Relaxed structures: Zr2N2O

In Zr2N2O, a fraction x of the Zr atoms was replaced by Hf. Every composition used one cell of 10 atoms with 4 of these sites, and the atoms and the lattice relaxed.

Zr2N2O (I4/mmm), relaxed in HSE06 (VASP):
{"group": "I4/mmm", "cell": {"a": 3.999, "c": 11.029}, "sites": [["N", "4d", 0, 0.5, 0.25], ["O", "2a", 0, 0, 0], ["Zr", "4e", 0, 0, 0.1775]]}

HfZr3N4O2 (Amm2), relaxed in PBEsol (VASP) (doubtful: it relaxed to a cell whose proportions differ from the given one's by over 8%):
{"group": "Amm2", "cell": {"a": 5.636, "b": 5.635, "c": 10.972}, "sites": [["Hf", "2b", 0.5, 0, 0.1793], ["N", "8f", 0.2512, 0.2495, 0.2493], ["O", "2a", 0, 0, 0.4994], ["O", "2b", 0.5, 0, 0.0023], ["Zr", "2a", 0, 0, 0.3214], ["Zr", "2a", 0, 0, 0.6773], ["Zr", "2b", 0.5, 0, 0.8232]]}

HfZr3N4O2 (Amm2), relaxed in r2SCAN (VASP):
{"group": "Amm2", "cell": {"a": 5.665, "b": 5.664, "c": 11.004}, "sites": [["Hf", "2a", 0, 0, 0.1793], ["N", "8f", 0.2486, 0.2493, 0.2492], ["O", "2a", 0, 0, 0.0027], ["O", "2b", 0.5, 0, 0.4993], ["Zr", "2a", 0, 0, 0.8234], ["Zr", "2b", 0.5, 0, 0.3214], ["Zr", "2b", 0.5, 0, 0.6771]]}

Hf2N2O (I4/mmm), relaxed in HSE06 (VASP):
{"group": "I4/mmm", "cell": {"a": 3.971, "c": 10.825}, "sites": [["Hf", "4e", 0, 0, 0.1788], ["N", "4d", 0, 0.5, 0.25], ["O", "2a", 0, 0, 0]]}
